Relaxed structures: Ga3P2As

One point defect at a time was put into Ga3P2As: P vacancy (site 1 of 4); P vacancy (site 3 of 4). The perfect cell has 24 atoms. Its lattice was held, and the atoms relaxed.

Ga3P2As (P1), relaxed in PBEsol (VASP):
24
Lattice="0.0003 3.8857 6.3994 -0.0003 3.8857 -6.3994 -10.0818 -1.9428 -0.0005" pbc="T T T"
As -2.219 3.887 -5.583
Ga -8.96 3.886 -3.224
Ga -5.609 1.942 -3.139
Ga -2.231 3.885 -3.138
P -7.863 1.943 -2.405
P -1.099 1.942 -2.392
P -4.479 3.885 -2.393
P -1.099 5.828 -2.392
Ga -4.482 0 -0.041
Ga -7.905 1.943 -0.032
Ga -1.058 1.945 -0.029
Ga -4.482 3.885 -0.041
Ga -7.905 5.829 -0.032
Ga -1.058 5.83 -0.029
P -8.955 0 0.798
As -5.632 1.942 0.815
P -8.955 3.886 0.798
As -2.218 3.887 0.817
As -5.632 5.828 0.815
Ga -8.96 3.886 3.176
Ga -5.609 1.942 3.26
Ga -2.231 3.885 3.261
P -7.863 1.943 3.995
P -4.478 3.885 4.006

A neutral P vacancy (site 1 of 4) in Ga3P2As (P1), 24-atom cell, relaxed in PBEsol (VASP):
23
Lattice="0.0003 3.8857 6.3994 -0.0003 3.8857 -6.3994 -10.0818 -1.9428 -0.0005" pbc="T T T"
Ga -5.573 1.943 -3.19
Ga -2.2 3.857 -3.155
Ga -8.953 3.881 -2.726
P -7.847 1.861 -2.448
P -1.044 1.941 -2.358
P -4.463 3.876 -2.403
P -1.161 5.833 -2.353
Ga -4.437 0.046 -0.041
Ga -8.211 1.718 -0.038
Ga -0.46 1.996 0.007
Ga -4.546 3.833 -0.039
Ga -1.164 5.847 0.039
Ga -8.113 6.019 -0.003
P -8.99 3.879 0.67
As -2.103 0.165 0.8
As -5.813 1.886 0.767
As -2.167 3.771 0.78
As -5.684 5.864 0.761
Ga -9.014 3.875 3.017
Ga -5.583 1.928 3.213
Ga -2.202 3.919 3.225
P -7.846 2.009 3.968
P -4.455 3.883 3.981

A neutral P vacancy (site 3 of 4) in Ga3P2As (P1), 24-atom cell, relaxed in PBEsol (VASP):
23
Lattice="0.0003 3.8857 6.3994 -0.0003 3.8857 -6.3994 -10.0818 -1.9428 -0.0005" pbc="T T T"
As -2.173 3.87 -5.576
Ga -2.269 3.867 -3.128
Ga -5.926 1.943 -2.814
P -1.079 1.947 -2.402
P -1.103 5.824 -2.414
P -4.532 3.873 -2.314
Ga -7.705 1.939 -0.419
Ga -4.474 -0.057 0.046
Ga -1.041 1.954 -0.032
Ga -7.882 5.837 -0.013
Ga -1.006 5.819 -0.044
Ga -4.497 3.942 0.05
P -8.882 0.092 0.664
P -8.857 3.799 0.663
As -5.582 1.936 0.836
As -2.205 3.904 0.828
As -5.684 5.836 1.034
Ga -8.992 0.116 3.034
Ga -8.978 3.769 3.032
Ga -5.588 1.936 3.28
Ga -2.273 3.904 3.279
P -7.84 1.941 4.001
P -4.546 3.893 4.085
